Relaxed structures: Mo4S5Se3

In Mo4S5Se3, every Mo atom was replaced by Sn, W or Re. Each began in the structure of Mo4S5Se3, and the atoms and the lattice relaxed within its symmetry.

Sn4S5Se3 (Pm), relaxed in PBE+D3(BJ) (VASP):
{"group": "Pm", "cell": {"a": 6.456, "b": 3.734, "c": 11.791, "beta": 90.22}, "sites": [["S", "1a", 0.3312, 0, 0.6282], ["S", "1a", 0.3349, 0, 0.1224], ["S", "1a", 0.6674, 0, 0.8756], ["S", "1a", 0.67, 0, 0.3697], ["S", "1b", 0.8339, 0.5, 0.1219], ["Se", "1b", 0.1639, 0.5, 0.8894], ["Se", "1b", 0.1699, 0.5, 0.384], ["Se", "1b", 0.829, 0.5, 0.6129], ["Sn", "1a", 0.0005, 0, 0.2459], ["Sn", "1a", 0.9976, 0, 0.7507], ["Sn", "1b", 0.4979, 0.5, 0.7528], ["Sn", "1b", 0.5039, 0.5, 0.2465]]}

W4S5Se3 (Pm), relaxed in PBE+D3(BJ) (VASP):
{"group": "Pm", "cell": {"a": 5.536, "b": 3.201, "c": 12.425, "beta": 90.51}, "sites": [["S", "1a", 0.3267, 0, 0.6284], ["S", "1a", 0.3313, 0, 0.8797], ["S", "1a", 0.6694, 0, 0.1225], ["S", "1a", 0.6738, 0, 0.3747], ["S", "1b", 0.8313, 0.5, 0.8778], ["Se", "1b", 0.1677, 0.5, 0.1112], ["Se", "1b", 0.1741, 0.5, 0.3862], ["Se", "1b", 0.8256, 0.5, 0.6146], ["W", "1a", 0.343, 0, 0.2486], ["W", "1a", 0.6599, 0, 0.7538], ["W", "1b", 0.1645, 0.5, 0.7537], ["W", "1b", 0.8327, 0.5, 0.2488]]}

Re4S5Se3 (Pm), unstable to distortion according to a learned potential, relaxed in PBE+D3(BJ) (VASP):
{"group": "Pm", "cell": {"a": 5.803, "b": 3.062, "c": 12.256, "beta": 90.1}, "sites": [["Re", "1a", 0.3772, 0, 0.2487], ["Re", "1a", 0.6282, 0, 0.7544], ["Re", "1b", 0.2126, 0.5, 0.7539], ["Re", "1b", 0.7829, 0.5, 0.249], ["S", "1a", 0.3394, 0, 0.891], ["S", "1a", 0.3414, 0, 0.6166], ["S", "1a", 0.6599, 0, 0.3877], ["S", "1a", 0.6602, 0, 0.1101], ["S", "1b", 0.8559, 0.5, 0.8634], ["Se", "1b", 0.1423, 0.5, 0.1258], ["Se", "1b", 0.1438, 0.5, 0.3718], ["Se", "1b", 0.8562, 0.5, 0.6277]]}

Sn4S5Se3 (Pm), held on the lattice of Mo4S5Se3, relaxed in PBE+D3(BJ) (VASP):
{"group": "Pm", "cell": {"a": 5.529, "b": 3.196, "c": 12.362, "beta": 90.48}, "sites": [["S", "1a", 0.328, 0, 0.8752], ["S", "1a", 0.4931, 0, 0.6211], ["S", "1a", 0.5076, 0, 0.1131], ["S", "1a", 0.6698, 0, 0.3714], ["S", "1b", 0.7568, 0.5, 0.9596], ["Se", "1b", 0.0995, 0.5, 0.042], ["Se", "1b", 0.2565, 0.5, 0.4596], ["Se", "1b", 0.8939, 0.5, 0.5469], ["Sn", "1a", 0.2384, 0, 0.2792], ["Sn", "1a", 0.7616, 0, 0.7928], ["Sn", "1b", 0.2079, 0.5, 0.7214], ["Sn", "1b", 0.7868, 0.5, 0.2179]]}
